Crystal record: Mo3WS12 (P4)

This crystal was built from WO3 (P-1) by replacing O by S, then replacing 75% of the W by Mo in an ordered pattern.

How was it computed?
r2SCAN+D3(BJ): meta-GGA DFT (VASP), gave the structure
HSE06@PBE: hybrid DFT (GPAW), at the r2SCAN+D3(BJ) geometry

Computing times, on virtual CPUs of a shared Intel Xeon server
Method | k-points | One run
r2SCAN+D3(BJ) (VASP) | 4×4×2 | not given
r2SCAN+D3(BJ) (GPAW) | 4×4×2 | 16 min on 8 CPUs
TPSS (VASP) | 4×4×2 | not given
HSE06@PBE (GPAW) | 2×2×1 | 55 s on 4 CPUs
One run is the wall time to compute the 16-atom cell from scratch, at fixed geometry with those k-points, plus any analysis of its bands, orbitals and charges, which differs between methods.

A machine-learned potential finds that this structure, once disturbed, distorts and gains at least 51 meV per atom. Spin-orbit coupling is left out of the properties listed below, though the crystal holds W. The formation energy's elemental references include the S8 molecule.

Where are the atoms?
The crystal is tetragonal (P4). Its primitive cell in fractional coordinates:
a, b, c = 5.779, 5.779, 11.321 Å; α, β, γ = 90°, 90°, 90°
S 0.75 0.25 0.4921
S 0.25 0.75 0.5075
S 0.25 0.75 0.0074
S 0.75 0.25 0.9922
S 0.8869 0.8854 0.7504
S 0.1155 0.1156 0.2496
S 0.6131 0.6146 0.7504
S 0.3845 0.3844 0.2496
S 0.1146 0.3869 0.7504
S 0.8844 0.6155 0.2496
S 0.3854 0.1131 0.7504
S 0.6156 0.8845 0.2496
W 0.25 0.75 0.6938
Mo 0.75 0.25 0.3072
Mo 0.75 0.25 0.8073
Mo 0.25 0.75 0.1924

What does the calculation predict?
Property | Method and value
Band gap (eV) | r2SCAN+D3(BJ) gives 1.11, HSE06@PBE gives 1.47
Formation energy (eV/atom) | r2SCAN+D3(BJ) gives −0.505
Volume per atom (Å³) | r2SCAN+D3(BJ) gives 23.63
Harmonic-mean electron mass (m_e) | r2SCAN+D3(BJ) gives 0.388

In r2SCAN+D3(BJ) the gap is nearly direct; the valence edge is mainly W d, Mo d and S p. The tight-binding model GFN1-xTB has no result, as it relaxes the crystal to another structure. The machine-learned potential PET-OMAD-S+D3(BJ) has no result, as it relaxes the crystal to another structure.